Relaxed structures: NiO2

In NiO2, one Ni atom in 9 was replaced by Si, Ga or Sn. All runs used one cell of 27 atoms, in which the atoms and the lattice relaxed.

NiO2 (P-3m1), relaxed in HSE06+D3(BJ) (VASP):
{"group": "P-3m1", "cell": {"a": 2.756, "c": 4.394}, "sites": [["Ni", "1a", 0, 0, 0], ["O", "2d", "1/3", "2/3", 0.7879]]}

Si substituting for Ni in NiO2 (P-3m1), 1 in 9, relaxed in r2SCAN+D3(BJ) (our DFT code) (doubtful):
{"group": "R-3m", "cell": {"a": 8.278, "c": 13.294}, "sites": [["Ni", "6c", 0, 0, 0.3326], ["Ni", "18f", 0, 0.3318, 0], ["O", "18h", 0.1066, 0.2132, 0.93], ["O", "18h", 0.1097, 0.5549, 0.929], ["O", "18h", 0.111, 0.5555, 0.263], ["Si", "3a", 0, 0, 0]]}

Si substituting for Ni in NiO2 (P-3m1), 1 in 9, relaxed in rVV10 (our DFT code):
{"group": "R-3m", "cell": {"a": 8.476, "c": 13.017}, "sites": [["Ni", "6c", 0, 0, 0.3324], ["Ni", "18f", 0, 0.3316, 0], ["O", "18h", 0.1059, 0.2118, 0.9276], ["O", "18h", 0.1094, 0.5547, 0.9265], ["O", "18h", 0.1109, 0.5554, 0.2608], ["Si", "3a", 0, 0, 0]]}

Si substituting for Ni in NiO2 (P-3m1), 1 in 9, relaxed in HSE06+D3(BJ) (VASP):
{"group": "R-3m", "cell": {"a": 8.228, "c": 13.242}, "sites": [["Ni", "6c", 0, 0, 0.3329], ["Ni", "18f", 0, 0.3319, 0], ["O", "18h", 0.107, 0.214, 0.9303], ["O", "18h", 0.11, 0.555, 0.9293], ["O", "18h", 0.1109, 0.5555, 0.263], ["Si", "3a", 0, 0, 0]]}

Ga substituting for Ni in NiO2 (P-3m1), 1 in 9, spin-polarized, relaxed in r2SCAN+D3(BJ) (our DFT code):
{"group": "R-3m", "cell": {"a": 8.392, "c": 12.983}, "sites": [["Ga", "3a", 0, 0, 0], ["Ni", "6c", 0, 0, 0.3333], ["Ni", "18f", 0, 0.3356, 0], ["O", "18h", 0.0987, 0.5494, 0.5939], ["O", "18h", 0.1105, 0.2211, 0.2614], ["O", "18h", 0.1106, 0.2211, 0.5945]]}

Ga substituting for Ni in NiO2 (P-3m1), 1 in 9, spin-polarized, relaxed in rVV10 (our DFT code):
{"group": "R-3m", "cell": {"a": 8.598, "c": 12.754}, "sites": [["Ga", "3a", 0, 0, 0], ["Ni", "6c", 0, 0, 0.3335], ["Ni", "18f", 0, 0.3353, 0], ["O", "18h", 0.0984, 0.5492, 0.5918], ["O", "18h", 0.1105, 0.2209, 0.2594], ["O", "18h", 0.1106, 0.2212, 0.5922]]}

Ga substituting for Ni in NiO2 (P-3m1), 1 in 9, spin-polarized, relaxed in HSE06+D3(BJ) (our DFT code):
{"group": "R-3m", "cell": {"a": 8.335, "c": 12.97}, "sites": [["Ga", "3a", 0, 0, 0], ["Ni", "6c", 0, 0, 0.3333], ["Ni", "18f", 0, 0.3359, 0], ["O", "18h", 0.0977, 0.5489, 0.5944], ["O", "18h", 0.1104, 0.2209, 0.262], ["O", "18h", 0.1106, 0.2211, 0.5954]]}

Sn substituting for Ni in NiO2 (P-3m1), 1 in 9, relaxed in r2SCAN+D3(BJ) (our DFT code) (doubtful):
{"group": "R-3m", "cell": {"a": 8.468, "c": 13.395}, "sites": [["Ni", "6c", 0, 0, 0.3334], ["Ni", "18f", 0, 0.3385, 0], ["O", "18h", 0.0887, 0.5443, 0.594], ["O", "18h", 0.11, 0.22, 0.5969], ["O", "18h", 0.1102, 0.2203, 0.2638], ["Sn", "3a", 0, 0, 0]]}

Sn substituting for Ni in NiO2 (P-3m1), 1 in 9, relaxed in rVV10 (our DFT code):
{"group": "R-3m", "cell": {"a": 8.675, "c": 13.109}, "sites": [["Ni", "6c", 0, 0, 0.3339], ["Ni", "18f", 0, 0.3384, 0], ["O", "18h", 0.0885, 0.5443, 0.5917], ["O", "18h", 0.11, 0.22, 0.2617], ["O", "18h", 0.11, 0.2201, 0.5942], ["Sn", "3a", 0, 0, 0]]}

Sn substituting for Ni in NiO2 (P-3m1), 1 in 9, relaxed in vdW-DF3-opt1 (Quantum ESPRESSO):
{"group": "R-3m", "cell": {"a": 8.537, "c": 13.179}, "sites": [["Ni", "6c", 0, 0, 0.3335], ["Ni", "18f", 0, 0.3385, 0], ["O", "18h", 0.0878, 0.5439, 0.5925], ["O", "18h", 0.11, 0.22, 0.5957], ["O", "18h", 0.1101, 0.2201, 0.2625], ["Sn", "3a", 0, 0, 0]]}

Sn substituting for Ni in NiO2 (P-3m1), 1 in 9, relaxed in HSE06+D3(BJ) (VASP):
{"group": "R-3m", "cell": {"a": 8.419, "c": 13.32}, "sites": [["Ni", "6c", 0, 0, 0.3335], ["Ni", "18f", 0, 0.3385, 0], ["O", "18h", 0.0885, 0.5442, 0.5942], ["O", "18h", 0.1101, 0.2202, 0.264], ["O", "18h", 0.1101, 0.2202, 0.5971], ["Sn", "3a", 0, 0, 0]]}
